Orthorhombic Hf4Mo from first principles

Hf4Mo was built from Ta4Mo (R-3m) by replacing Ta by Hf, then relaxing it anew from a structure of space group Fmmm.

Structure relaxed by r2SCAN in our DFT code. Relaxed separately: the hybrid HSE06 (our DFT code), PBEsol (our DFT code) and the machine-learned potential PET-OMAD-S.

Computing times, on virtual CPUs of a shared AMD EPYC server
Method | k-points | One run
r2SCAN (our DFT code) | 13×13×13 | 1.9 min on 2 CPUs
r2SCAN (VASP) | 13×13×13 | not given
PBEsol (our DFT code) | 13×13×13 | 2.8 min on 1 CPU
r2SCAN+SOC (our DFT code) | 13×13×13 | 87 s on 8 CPUs
mBEEF (VASP) | 13×13×13 | not given
HSE06 (our DFT code) | 11×11×11 | 43 s on 16 CPUs
HSEsol (our DFT code) | 11×11×11 | 96 s on 16 CPUs
PET-OMAD-S | n/a | under 1 s on 1 CPU
One run is the wall time to compute the 5-atom cell from scratch, at fixed geometry with those k-points, plus any analysis of its bands, orbitals and charges, which differs between methods.

A machine-learned potential finds that this structure, once disturbed, distorts and gains at least 52 meV per atom. HSE06 tends to make a metal's bands too wide and its moments too large, so a GGA is often nearer to measurement. The density of states is a broadened average over interpolated bands, and can be 20% or more from the value at the Fermi level itself.

The crystal is orthorhombic (Fmmm). Its primitive cell in POSCAR format:
Hf4Mo
1.0
1.666 2.5731 0
-1.666 2.5731 0
1.666 0 12.0853
Mo Hf
1 4
Direct
0 0 0
0.8031 0.1969 0.3938
0.1969 0.8031 0.6062
0.5873 0.4127 0.8254
0.4127 0.5873 0.1746

At 0 K, PET-OMAD-S finds it unstable, with imaginary vibration at the zone centre (down to 63i cm⁻¹). In r2SCAN another structure, of space group R-3m, lies 116 meV/atom lower.

Property | Method and value
Formation energy (eV/atom) | r2SCAN gives 0.140, HSE06 gives 0.204, PBEsol gives 0.110, PET-OMAD-S gives 0.104
Volume per atom (Å³) | r2SCAN gives 20.72, HSE06 gives 21.03, PBEsol gives 19.99, PET-OMAD-S gives 20.05
Density of states at E_F (states/eV per atom) | r2SCAN gives 1.37, HSE06 gives 1.13, PBEsol gives 1.39

It has no band gap in r2SCAN, and the states at the Fermi level are mainly Hf d. It has none in HSE06 or HSEsol either.